Relaxed structures: HfWO5

Hydrostatic pressure was applied to HfWO5. The atoms and the lattice relaxed at each pressure.

HfWO5 (Pmma), relaxed in r2SCAN (VASP):
{"group": "Pmma", "cell": {"a": 7.375, "b": 3.823, "c": 6.231}, "sites": [["Hf", "2e", 0.25, 0, 0.9639], ["O", "2d", 0, 0.5, 0.5], ["O", "2e", 0.25, 0, 0.5845], ["O", "2f", 0.25, 0.5, 0.9033], ["O", "4i", 0.0547, 0, 0.2033], ["W", "2c", 0, 0, 0.5]]}

HfWO5 (Pmma), relaxed in WC (SIESTA):
{"group": "Pmma", "cell": {"a": 7.372, "b": 3.817, "c": 6.225}, "sites": [["Hf", "2e", 0.25, 0, 0.9622], ["O", "2d", 0, 0.5, 0.5], ["O", "2e", 0.25, 0, 0.5839], ["O", "2f", 0.25, 0.5, 0.8961], ["O", "4i", 0.0549, 0, 0.2026], ["W", "2c", 0, 0, 0.5]]}

HfWO5 (Pmma), at 2.5 GPa, relaxed in PBEsol (VASP):
{"group": "Pmma", "cell": {"a": 7.333, "b": 3.81, "c": 6.184}, "sites": [["Hf", "2e", 0.25, 0, 0.9601], ["O", "2d", 0, 0.5, 0.5], ["O", "2e", 0.25, 0, 0.5852], ["O", "2f", 0.25, 0.5, 0.8964], ["O", "4i", 0.0551, 0, 0.2015], ["W", "2c", 0, 0, 0.5]]}

HfWO5 (Pmma), at 2.5 GPa, relaxed in WC (SIESTA):
{"group": "Pmma", "cell": {"a": 7.341, "b": 3.805, "c": 6.198}, "sites": [["Hf", "2e", 0.25, 0, 0.9609], ["O", "2d", 0, 0.5, 0.5], ["O", "2e", 0.25, 0, 0.5843], ["O", "2f", 0.25, 0.5, 0.8934], ["O", "4i", 0.0547, 0, 0.2018], ["W", "2c", 0, 0, 0.5]]}

HfWO5 (Pmma), at 5 GPa, relaxed in PBEsol (VASP):
{"group": "Pmma", "cell": {"a": 7.304, "b": 3.798, "c": 6.159}, "sites": [["Hf", "2e", 0.25, 0, 0.959], ["O", "2d", 0, 0.5, 0.5], ["O", "2e", 0.25, 0, 0.5855], ["O", "2f", 0.25, 0.5, 0.8938], ["O", "4i", 0.055, 0, 0.2008], ["W", "2c", 0, 0, 0.5]]}

HfWO5 (Pmma), at 5 GPa, relaxed in WC (SIESTA):
{"group": "Pmma", "cell": {"a": 7.313, "b": 3.793, "c": 6.171}, "sites": [["Hf", "2e", 0.25, 0, 0.9595], ["O", "2d", 0, 0.5, 0.5], ["O", "2e", 0.25, 0, 0.5846], ["O", "2f", 0.25, 0.5, 0.8907], ["O", "4i", 0.0546, 0, 0.2009], ["W", "2c", 0, 0, 0.5]]}

HfWO5 (Pmma), at 10 GPa, relaxed in PBEsol (VASP):
{"group": "Pmma", "cell": {"a": 7.25, "b": 3.775, "c": 6.114}, "sites": [["Hf", "2e", 0.25, 0, 0.9571], ["O", "2d", 0, 0.5, 0.5], ["O", "2e", 0.25, 0, 0.5859], ["O", "2f", 0.25, 0.5, 0.889], ["O", "4i", 0.0547, 0, 0.1994], ["W", "2c", 0, 0, 0.5]]}

HfWO5 (Pmma), at 10 GPa, relaxed in r2SCAN (VASP):
{"group": "Pmma", "cell": {"a": 7.262, "b": 3.779, "c": 6.134}, "sites": [["Hf", "2e", 0.25, 0, 0.9594], ["O", "2d", 0, 0.5, 0.5], ["O", "2e", 0.25, 0, 0.5857], ["O", "2f", 0.25, 0.5, 0.8933], ["O", "4i", 0.0543, 0, 0.2005], ["W", "2c", 0, 0, 0.5]]}

HfWO5 (Pmma), at 10 GPa, relaxed in WC (SIESTA):
{"group": "Pmma", "cell": {"a": 7.259, "b": 3.771, "c": 6.126}, "sites": [["Hf", "2e", 0.25, 0, 0.9577], ["O", "2d", 0, 0.5, 0.5], ["O", "2e", 0.25, 0, 0.5849], ["O", "2f", 0.25, 0.5, 0.886], ["O", "4i", 0.0545, 0, 0.1996], ["W", "2c", 0, 0, 0.5]]}
